Computed properties of Ti2CoIn (C2/m)

The starting structure is a calculated one from the Alexandria database (agm003628424).

Method
Our DFT code relaxed the cell in r2SCAN, with our DFT code's soft PAW datasets, plane waves to 500 eV, Gaussian smearing of 0.1 eV. That geometry also served for the hybrid HSE06 (our DFT code). A copy was also relaxed with PBEsol (our DFT code) and the machine-learned potential PET-OMat-S.

Computing times, on virtual CPUs of a shared AMD EPYC server
Method | k-points | One run
r2SCAN (our DFT code) | 12×12×5 | 93 s on 2 CPUs
r2SCAN (VASP) | 12×12×5 | not given
PBEsol (our DFT code) | 12×12×5 | 1.8 min on 1 CPU
r2SCAN+rVV10 (our DFT code) | 12×12×5 | 83 s on 4 CPUs
HSE06 (our DFT code) | 11×11×5 | 99 s on 12 CPUs
PET-OMat-S | n/a | under 1 s on 1 CPU
One run is the wall time to compute the 8-atom cell from scratch, at fixed geometry with those k-points, plus any analysis of its bands, orbitals and charges, which differs between methods.

The properties listed below are for a state with no moment on Co. HSE06 tends to make a metal's bands too wide and its moments too large, so a GGA is often nearer to measurement. The density of states is a broadened average over interpolated bands, and can be 20% or more from the value at the Fermi level itself.

Structure
data_Ti2CoIn
_symmetry_space_group_name_H-M 'C2/m'
_symmetry_Int_Tables_number 12
_cell_length_a 12.544
_cell_length_b 3.093
_cell_length_c 6.934
_cell_angle_alpha 90
_cell_angle_beta 96.85
_cell_angle_gamma 90
loop_
_atom_site_label
_atom_site_fract_x
_atom_site_fract_y
_atom_site_fract_z
Ti1 0.0566 0 0.3125
Ti2 0.2344 0 0.6644
Co1 0.4047 0 0.4237
In1 0.3807 0 0.0338

Stability
At 0 K, PBEsol finds no imaginary vibration at the zone centre.

Properties
Property | r2SCAN | HSE06 | PBEsol | PET-OMat-S
Formation energy (eV/atom) | −0.265 | n/a | −0.315 | −0.290
Volume per atom (Å³) | 16.69 | n/a | 16.30 | 16.93
Bulk modulus (GPa) | n/a | n/a | n/a | 99
Density of states at E_F (states/eV per atom) | 0.81 | 0.58 | 0.89 | n/a
Highest phonon at Γ (cm⁻¹) | n/a | n/a | 300 | 284

It has no band gap in r2SCAN, and the states at the Fermi level are mainly Ti d and Co d. It has none in HSE06 either.